Relaxed structures: Ni4Sn5Ge3

A uniaxial stress strained Ni4Sn5Ge3 along [001]. Positive strain is tensile. The atoms and the rest of the lattice relaxed, so that the only stress is the imposed one.

Ni4Sn5Ge3 (P-43m), relaxed in optB86b-vdW (VASP):
{"group": "P-43m", "cell": {"a": 6.079}, "sites": [["Ge", "3d", 0, 0, 0.5], ["Ni", "4e", 0.2457, 0.2457, 0.2457], ["Sn", "1a", 0, 0, 0], ["Sn", "1b", 0.5, 0.5, 0.5], ["Sn", "3c", 0, 0.5, 0.5]]}

Ni4Sn5Ge3 (P-43m), relaxed in r2SCAN+SOC (our DFT code):
{"group": "P-43m", "cell": {"a": 6.035}, "sites": [["Ge", "3d", 0, 0, 0.5], ["Ni", "4e", 0.2457, 0.2457, 0.2457], ["Sn", "1a", 0, 0, 0], ["Sn", "1b", 0.5, 0.5, 0.5], ["Sn", "3c", 0, 0.5, 0.5]]}

Ni4Sn5Ge3 (P-43m), relaxed in rMS-RPBEl (VASP):
{"group": "P-43m", "cell": {"a": 6.044}, "sites": [["Ge", "3d", 0, 0, 0.5], ["Ni", "4e", 0.2461, 0.2461, 0.2461], ["Sn", "1a", 0, 0, 0], ["Sn", "1b", 0.5, 0.5, 0.5], ["Sn", "3c", 0, 0.5, 0.5]]}

Ni4Sn5Ge3 (P-43m), relaxed in HISS (our DFT code):
{"group": "P-43m", "cell": {"a": 5.984}, "sites": [["Ge", "3d", 0, 0, 0.5], ["Ni", "4e", 0.2462, 0.2462, 0.2462], ["Sn", "1a", 0, 0, 0], ["Sn", "1b", 0.5, 0.5, 0.5], ["Sn", "3c", 0, 0.5, 0.5]]}

Ni4Sn5Ge3 (P-43m), +0.8% uniaxial strain along [001], relaxed in r2SCAN (our DFT code):
{"group": "P-42m", "cell": {"a": 6.022, "c": 6.084}, "sites": [["Ge", "1c", 0, 0, 0.5], ["Ge", "2e", 0, 0.5, 0], ["Ni", "4n", 0.2456, 0.2456, 0.7543], ["Sn", "1a", 0, 0, 0], ["Sn", "1b", 0.5, 0.5, 0.5], ["Sn", "1d", 0.5, 0.5, 0], ["Sn", "2f", 0, 0.5, 0.5]]}

Ni4Sn5Ge3 (P-43m), +0.8% uniaxial strain along [001], relaxed in PBEsol (our DFT code):
{"group": "P-42m", "cell": {"a": 6.002, "c": 6.063}, "sites": [["Ge", "1c", 0, 0, 0.5], ["Ge", "2e", 0, 0.5, 0], ["Ni", "4n", 0.2454, 0.2454, 0.7544], ["Sn", "1a", 0, 0, 0], ["Sn", "1b", 0.5, 0.5, 0.5], ["Sn", "1d", 0.5, 0.5, 0], ["Sn", "2f", 0, 0.5, 0.5]]}

Ni4Sn5Ge3 (P-43m), +0.8% uniaxial strain along [001], relaxed in r2SCAN+SOC (our DFT code):
{"group": "P-42m", "cell": {"a": 6.021, "c": 6.083}, "sites": [["Ge", "1c", 0, 0, 0.5], ["Ge", "2e", 0, 0.5, 0], ["Ni", "4n", 0.2457, 0.2457, 0.7543], ["Sn", "1a", 0, 0, 0], ["Sn", "1b", 0.5, 0.5, 0.5], ["Sn", "1d", 0.5, 0.5, 0], ["Sn", "2f", 0, 0.5, 0.5]]}

Ni4Sn5Ge3 (P-43m), +0.8% uniaxial strain along [001], relaxed in HISS (our DFT code):
{"group": "P-42m", "cell": {"a": 5.971, "c": 6.032}, "sites": [["Ge", "1c", 0, 0, 0.5], ["Ge", "2e", 0, 0.5, 0], ["Ni", "4n", 0.2462, 0.2462, 0.7538], ["Sn", "1a", 0, 0, 0], ["Sn", "1b", 0.5, 0.5, 0.5], ["Sn", "1d", 0.5, 0.5, 0], ["Sn", "2f", 0, 0.5, 0.5]]}

Ni4Sn5Ge3 (P-43m), +0.8% uniaxial strain along [001], relaxed in LDA (CP2K):
{"group": "P-42m", "cell": {"a": 5.939, "c": 6.001}, "sites": [["Ge", "1c", 0, 0, 0.5], ["Ge", "2e", 0, 0.5, 0], ["Ni", "4n", 0.245, 0.245, 0.7549], ["Sn", "1a", 0, 0, 0], ["Sn", "1b", 0.5, 0.5, 0.5], ["Sn", "1d", 0.5, 0.5, 0], ["Sn", "2f", 0, 0.5, 0.5]]}

Ni4Sn5Ge3 (P-43m), +1.6% uniaxial strain along [001], relaxed in r2SCAN (our DFT code):
{"group": "P-42m", "cell": {"a": 6.009, "c": 6.132}, "sites": [["Ge", "1c", 0, 0, 0.5], ["Ge", "2e", 0, 0.5, 0], ["Ni", "4n", 0.2456, 0.2456, 0.7542], ["Sn", "1a", 0, 0, 0], ["Sn", "1b", 0.5, 0.5, 0.5], ["Sn", "1d", 0.5, 0.5, 0], ["Sn", "2f", 0, 0.5, 0.5]]}

Ni4Sn5Ge3 (P-43m), +1.6% uniaxial strain along [001], relaxed in PBEsol (our DFT code):
{"group": "P-42m", "cell": {"a": 5.989, "c": 6.112}, "sites": [["Ge", "1c", 0, 0, 0.5], ["Ge", "2e", 0, 0.5, 0], ["Ni", "4n", 0.2454, 0.2454, 0.7544], ["Sn", "1a", 0, 0, 0], ["Sn", "1b", 0.5, 0.5, 0.5], ["Sn", "1d", 0.5, 0.5, 0], ["Sn", "2f", 0, 0.5, 0.5]]}

Ni4Sn5Ge3 (P-43m), +1.6% uniaxial strain along [001], relaxed in r2SCAN+SOC (our DFT code):
{"group": "P-42m", "cell": {"a": 6.008, "c": 6.131}, "sites": [["Ge", "1c", 0, 0, 0.5], ["Ge", "2e", 0, 0.5, 0], ["Ni", "4n", 0.2456, 0.2456, 0.7543], ["Sn", "1a", 0, 0, 0], ["Sn", "1b", 0.5, 0.5, 0.5], ["Sn", "1d", 0.5, 0.5, 0], ["Sn", "2f", 0, 0.5, 0.5]]}

Ni4Sn5Ge3 (P-43m), +1.6% uniaxial strain along [001], relaxed in HISS (our DFT code):
{"group": "P-42m", "cell": {"a": 5.958, "c": 6.08}, "sites": [["Ge", "1c", 0, 0, 0.5], ["Ge", "2e", 0, 0.5, 0], ["Ni", "4n", 0.2461, 0.2461, 0.7537], ["Sn", "1a", 0, 0, 0], ["Sn", "1b", 0.5, 0.5, 0.5], ["Sn", "1d", 0.5, 0.5, 0], ["Sn", "2f", 0, 0.5, 0.5]]}

Ni4Sn5Ge3 (P-43m), +1.6% uniaxial strain along [001], relaxed in LDA (CP2K):
{"group": "P-42m", "cell": {"a": 5.926, "c": 6.048}, "sites": [["Ge", "1c", 0, 0, 0.5], ["Ge", "2e", 0, 0.5, 0], ["Ni", "4n", 0.245, 0.245, 0.7548], ["Sn", "1a", 0, 0, 0], ["Sn", "1b", 0.5, 0.5, 0.5], ["Sn", "1d", 0.5, 0.5, 0], ["Sn", "2f", 0, 0.5, 0.5]]}

Ni4Sn5Ge3 (P-43m), +2.4% uniaxial strain along [001], relaxed in r2SCAN (our DFT code):
{"group": "P-42m", "cell": {"a": 5.996, "c": 6.18}, "sites": [["Ge", "1c", 0, 0, 0.5], ["Ge", "2e", 0, 0.5, 0], ["Ni", "4n", 0.2455, 0.2455, 0.7542], ["Sn", "1a", 0, 0, 0], ["Sn", "1b", 0.5, 0.5, 0.5], ["Sn", "1d", 0.5, 0.5, 0], ["Sn", "2f", 0, 0.5, 0.5]]}

Ni4Sn5Ge3 (P-43m), +2.4% uniaxial strain along [001], relaxed in PBEsol (our DFT code):
{"group": "P-42m", "cell": {"a": 5.976, "c": 6.16}, "sites": [["Ge", "1c", 0, 0, 0.5], ["Ge", "2e", 0, 0.5, 0], ["Ni", "4n", 0.2453, 0.2453, 0.7543], ["Sn", "1a", 0, 0, 0], ["Sn", "1b", 0.5, 0.5, 0.5], ["Sn", "1d", 0.5, 0.5, 0], ["Sn", "2f", 0, 0.5, 0.5]]}

Ni4Sn5Ge3 (P-43m), +2.4% uniaxial strain along [001], relaxed in optB86b-vdW (VASP):
{"group": "P-42m", "cell": {"a": 6.041, "c": 6.225}, "sites": [["Ge", "1c", 0, 0, 0.5], ["Ge", "2e", 0, 0.5, 0], ["Ni", "4n", 0.2455, 0.2455, 0.7541], ["Sn", "1a", 0, 0, 0], ["Sn", "1b", 0.5, 0.5, 0.5], ["Sn", "1d", 0.5, 0.5, 0], ["Sn", "2f", 0, 0.5, 0.5]]}

Ni4Sn5Ge3 (P-43m), +2.4% uniaxial strain along [001], relaxed in r2SCAN+SOC (our DFT code):
{"group": "P-42m", "cell": {"a": 5.995, "c": 6.18}, "sites": [["Ge", "1c", 0, 0, 0.5], ["Ge", "2e", 0, 0.5, 0], ["Ni", "4n", 0.2456, 0.2456, 0.7542], ["Sn", "1a", 0, 0, 0], ["Sn", "1b", 0.5, 0.5, 0.5], ["Sn", "1d", 0.5, 0.5, 0], ["Sn", "2f", 0, 0.5, 0.5]]}

Ni4Sn5Ge3 (P-43m), +2.4% uniaxial strain along [001], relaxed in rMS-RPBEl (VASP):
{"group": "P-42m", "cell": {"a": 6.006, "c": 6.189}, "sites": [["Ge", "1c", 0, 0, 0.5], ["Ge", "2e", 0, 0.5, 0], ["Ni", "4n", 0.2458, 0.2458, 0.7545], ["Sn", "1a", 0, 0, 0], ["Sn", "1b", 0.5, 0.5, 0.5], ["Sn", "1d", 0.5, 0.5, 0], ["Sn", "2f", 0, 0.5, 0.5]]}

Ni4Sn5Ge3 (P-43m), +2.4% uniaxial strain along [001], relaxed in HISS (our DFT code):
{"group": "P-42m", "cell": {"a": 5.946, "c": 6.127}, "sites": [["Ge", "1c", 0, 0, 0.5], ["Ge", "2e", 0, 0.5, 0], ["Ni", "4n", 0.2461, 0.2461, 0.7537], ["Sn", "1a", 0, 0, 0], ["Sn", "1b", 0.5, 0.5, 0.5], ["Sn", "1d", 0.5, 0.5, 0], ["Sn", "2f", 0, 0.5, 0.5]]}

Ni4Sn5Ge3 (P-43m), +2.4% uniaxial strain along [001], relaxed in HSE06 (our DFT code):
{"group": "P-42m", "cell": {"a": 5.986, "c": 6.169}, "sites": [["Ge", "1c", 0, 0, 0.5], ["Ge", "2e", 0, 0.5, 0], ["Ni", "4n", 0.2458, 0.2458, 0.7539], ["Sn", "1a", 0, 0, 0], ["Sn", "1b", 0.5, 0.5, 0.5], ["Sn", "1d", 0.5, 0.5, 0], ["Sn", "2f", 0, 0.5, 0.5]]}

Ni4Sn5Ge3 (P-43m), +2.4% uniaxial strain along [001], relaxed in LDA (CP2K):
{"group": "P-42m", "cell": {"a": 5.913, "c": 6.096}, "sites": [["Ge", "1c", 0, 0, 0.5], ["Ge", "2e", 0, 0.5, 0], ["Ni", "4n", 0.245, 0.245, 0.7548], ["Sn", "1a", 0, 0, 0], ["Sn", "1b", 0.5, 0.5, 0.5], ["Sn", "1d", 0.5, 0.5, 0], ["Sn", "2f", 0, 0.5, 0.5]]}

Ni4Sn5Ge3 (P-43m), +2.4% uniaxial strain along [001], other dimensions held, relaxed in r2SCAN (our DFT code):
{"group": "P-42m", "cell": {"a": 6.036, "c": 6.18}, "sites": [["Ge", "1c", 0, 0, 0.5], ["Ge", "2e", 0, 0.5, 0], ["Ni", "4n", 0.2455, 0.2455, 0.7542], ["Sn", "1a", 0, 0, 0], ["Sn", "1b", 0.5, 0.5, 0.5], ["Sn", "1d", 0.5, 0.5, 0], ["Sn", "2f", 0, 0.5, 0.5]]}

Ni4Sn5Ge3 (P-43m), +2.4% uniaxial strain along [001], other dimensions held, relaxed in PBEsol (our DFT code):
{"group": "P-42m", "cell": {"a": 6.015, "c": 6.16}, "sites": [["Ge", "1c", 0, 0, 0.5], ["Ge", "2e", 0, 0.5, 0], ["Ni", "4n", 0.2454, 0.2454, 0.7544], ["Sn", "1a", 0, 0, 0], ["Sn", "1b", 0.5, 0.5, 0.5], ["Sn", "1d", 0.5, 0.5, 0], ["Sn", "2f", 0, 0.5, 0.5]]}

Ni4Sn5Ge3 (P-43m), +2.4% uniaxial strain along [001], other dimensions held, relaxed in r2SCAN+SOC (our DFT code):
{"group": "P-42m", "cell": {"a": 6.035, "c": 6.18}, "sites": [["Ge", "1c", 0, 0, 0.5], ["Ge", "2e", 0, 0.5, 0], ["Ni", "4n", 0.2456, 0.2456, 0.7543], ["Sn", "1a", 0, 0, 0], ["Sn", "1b", 0.5, 0.5, 0.5], ["Sn", "1d", 0.5, 0.5, 0], ["Sn", "2f", 0, 0.5, 0.5]]}

Ni4Sn5Ge3 (P-43m), +2.4% uniaxial strain along [001], other dimensions held, relaxed in HISS (our DFT code):
{"group": "P-42m", "cell": {"a": 5.984, "c": 6.127}, "sites": [["Ge", "1c", 0, 0, 0.5], ["Ge", "2e", 0, 0.5, 0], ["Ni", "4n", 0.2461, 0.2461, 0.7537], ["Sn", "1a", 0, 0, 0], ["Sn", "1b", 0.5, 0.5, 0.5], ["Sn", "1d", 0.5, 0.5, 0], ["Sn", "2f", 0, 0.5, 0.5]]}

Ni4Sn5Ge3 (P-43m), +2.4% uniaxial strain along [001], other dimensions held, relaxed in LDA (CP2K):
{"group": "P-42m", "cell": {"a": 5.953, "c": 6.096}, "sites": [["Ge", "1c", 0, 0, 0.5], ["Ge", "2e", 0, 0.5, 0], ["Ni", "4n", 0.245, 0.245, 0.7548], ["Sn", "1a", 0, 0, 0], ["Sn", "1b", 0.5, 0.5, 0.5], ["Sn", "1d", 0.5, 0.5, 0], ["Sn", "2f", 0, 0.5, 0.5]]}
